Relaxed structures: Cs2Na2Mg4SbAs3

Biaxial strain was applied to Cs2Na2Mg4SbAs3 in the (001) plane. Positive strain is tensile. The atoms and the rest of the lattice relaxed, so that the only stress is the imposed one.

Cs2Na2Mg4SbAs3 (I4mm), relaxed in WC (SIESTA):
{"group": "I4mm", "cell": {"a": 6.416, "c": 17.486}, "sites": [["As", "2a", 0, 0, 0.2229], ["As", "4b", 0, 0.5, 0.3984], ["Cs", "2a", 0, 0, 0.0016], ["Cs", "2a", 0, 0, 0.4938], ["Mg", "8c", 0.2457, 0.2457, 0.3146], ["Na", "4b", 0, 0.5, 0.175], ["Sb", "2a", 0, 0, 0.7082]]}

Cs2Na2Mg4SbAs3 (I4mm), -1.2% biaxial strain in the (001) plane, relaxed in r2SCAN (our DFT code):
{"group": "I4mm", "cell": {"a": 6.343, "c": 18.059}, "sites": [["As", "2a", 0, 0, 0.2255], ["As", "4b", 0, 0.5, 0.3926], ["Cs", "2a", 0, 0, 0.0025], ["Cs", "2a", 0, 0, 0.4952], ["Mg", "8c", 0.2454, 0.2454, 0.3134], ["Na", "4b", 0, 0.5, 0.18], ["Sb", "2a", 0, 0, 0.7098]]}

Cs2Na2Mg4SbAs3 (I4mm), -1.2% biaxial strain in the (001) plane, relaxed in PBEsol (our DFT code):
{"group": "I4mm", "cell": {"a": 6.307, "c": 17.713}, "sites": [["As", "2a", 0, 0, 0.2234], ["As", "4b", 0, 0.5, 0.3967], ["Cs", "2a", 0, 0, 0.0018], ["Cs", "2a", 0, 0, 0.4947], ["Mg", "8c", 0.2456, 0.2456, 0.3142], ["Na", "4b", 0, 0.5, 0.1766], ["Sb", "2a", 0, 0, 0.7085]]}

Cs2Na2Mg4SbAs3 (I4mm), -1.2% biaxial strain in the (001) plane, relaxed in WC (SIESTA):
{"group": "I4mm", "cell": {"a": 6.339, "c": 17.668}, "sites": [["As", "2a", 0, 0, 0.2225], ["As", "4b", 0, 0.5, 0.3987], ["Cs", "2a", 0, 0, 0.0017], ["Cs", "2a", 0, 0, 0.4944], ["Mg", "8c", 0.2459, 0.2459, 0.3145], ["Na", "4b", 0, 0.5, 0.175], ["Sb", "2a", 0, 0, 0.7077]]}

Cs2Na2Mg4SbAs3 (I4mm), -2.4% biaxial strain in the (001) plane, relaxed in r2SCAN (our DFT code):
{"group": "I4mm", "cell": {"a": 6.266, "c": 18.219}, "sites": [["As", "2a", 0, 0, 0.2251], ["As", "4b", 0, 0.5, 0.3931], ["Cs", "2a", 0, 0, 0.0026], ["Cs", "2a", 0, 0, 0.4958], ["Mg", "8c", 0.2456, 0.2456, 0.3134], ["Na", "4b", 0, 0.5, 0.1795], ["Sb", "2a", 0, 0, 0.7094]]}

Cs2Na2Mg4SbAs3 (I4mm), -2.4% biaxial strain in the (001) plane, relaxed in PBEsol (our DFT code):
{"group": "I4mm", "cell": {"a": 6.23, "c": 17.888}, "sites": [["As", "2a", 0, 0, 0.2231], ["As", "4b", 0, 0.5, 0.397], ["Cs", "2a", 0, 0, 0.002], ["Cs", "2a", 0, 0, 0.4954], ["Mg", "8c", 0.2459, 0.2459, 0.3141], ["Na", "4b", 0, 0.5, 0.1763], ["Sb", "2a", 0, 0, 0.7081]]}

Cs2Na2Mg4SbAs3 (I4mm), -2.4% biaxial strain in the (001) plane, relaxed in WC (SIESTA):
{"group": "I4mm", "cell": {"a": 6.262, "c": 17.842}, "sites": [["As", "2a", 0, 0, 0.2222], ["As", "4b", 0, 0.5, 0.3988], ["Cs", "2a", 0, 0, 0.0019], ["Cs", "2a", 0, 0, 0.4952], ["Mg", "8c", 0.2462, 0.2462, 0.3144], ["Na", "4b", 0, 0.5, 0.175], ["Sb", "2a", 0, 0, 0.7072]]}

Cs2Na2Mg4SbAs3 (I4mm), -3.6% biaxial strain in the (001) plane, relaxed in r2SCAN (our DFT code):
{"group": "I4mm", "cell": {"a": 6.189, "c": 18.376}, "sites": [["As", "2a", 0, 0, 0.2249], ["As", "4b", 0, 0.5, 0.3935], ["Cs", "2a", 0, 0, 0.0026], ["Cs", "2a", 0, 0, 0.4964], ["Mg", "8c", 0.2459, 0.2459, 0.3134], ["Na", "4b", 0, 0.5, 0.1791], ["Sb", "2a", 0, 0, 0.7091]]}

Cs2Na2Mg4SbAs3 (I4mm), -3.6% biaxial strain in the (001) plane, relaxed in PBEsol (our DFT code):
{"group": "I4mm", "cell": {"a": 6.153, "c": 18.06}, "sites": [["As", "2a", 0, 0, 0.2229], ["As", "4b", 0, 0.5, 0.3973], ["Cs", "2a", 0, 0, 0.0021], ["Cs", "2a", 0, 0, 0.4961], ["Mg", "8c", 0.2461, 0.2461, 0.314], ["Na", "4b", 0, 0.5, 0.1761], ["Sb", "2a", 0, 0, 0.7078]]}

Cs2Na2Mg4SbAs3 (I4mm), -3.6% biaxial strain in the (001) plane, relaxed in WC (SIESTA):
{"group": "I4mm", "cell": {"a": 6.185, "c": 18.012}, "sites": [["As", "2a", 0, 0, 0.222], ["As", "4b", 0, 0.5, 0.399], ["Cs", "2a", 0, 0, 0.002], ["Cs", "2a", 0, 0, 0.4958], ["Mg", "8c", 0.2465, 0.2465, 0.3143], ["Na", "4b", 0, 0.5, 0.1749], ["Sb", "2a", 0, 0, 0.7069]]}

Cs2Na2Mg4SbAs3 (I4mm), -3.6% biaxial strain in the (001) plane, other dimensions held, relaxed in r2SCAN (our DFT code):
{"group": "I4mm", "cell": {"a": 6.189, "c": 17.898}, "sites": [["As", "2a", 0, 0, 0.2231], ["As", "4b", 0, 0.5, 0.3954], ["Cs", "2a", 0, 0, 0.0057], ["Cs", "2a", 0, 0, 0.4972], ["Mg", "8c", 0.2459, 0.2459, 0.3136], ["Na", "4b", 0, 0.5, 0.1763], ["Sb", "2a", 0, 0, 0.708]]}

Cs2Na2Mg4SbAs3 (I4mm), -3.6% biaxial strain in the (001) plane, other dimensions held, relaxed in PBEsol (our DFT code):
{"group": "I4mm", "cell": {"a": 6.153, "c": 17.539}, "sites": [["As", "2a", 0, 0, 0.2211], ["As", "4b", 0, 0.5, 0.3996], ["Cs", "2a", 0, 0, 0.0052], ["Cs", "2a", 0, 0, 0.4968], ["Mg", "8c", 0.2461, 0.2461, 0.3144], ["Na", "4b", 0, 0.5, 0.1726], ["Sb", "2a", 0, 0, 0.7067]]}

Cs2Na2Mg4SbAs3 (I4mm), -3.6% biaxial strain in the (001) plane, other dimensions held, relaxed in WC (SIESTA):
{"group": "I4mm", "cell": {"a": 6.185, "c": 17.485}, "sites": [["As", "2a", 0, 0, 0.2203], ["As", "4b", 0, 0.5, 0.4015], ["Cs", "2a", 0, 0, 0.005], ["Cs", "2a", 0, 0, 0.4964], ["Mg", "8c", 0.2464, 0.2464, 0.3147], ["Na", "4b", 0, 0.5, 0.1711], ["Sb", "2a", 0, 0, 0.7058]]}
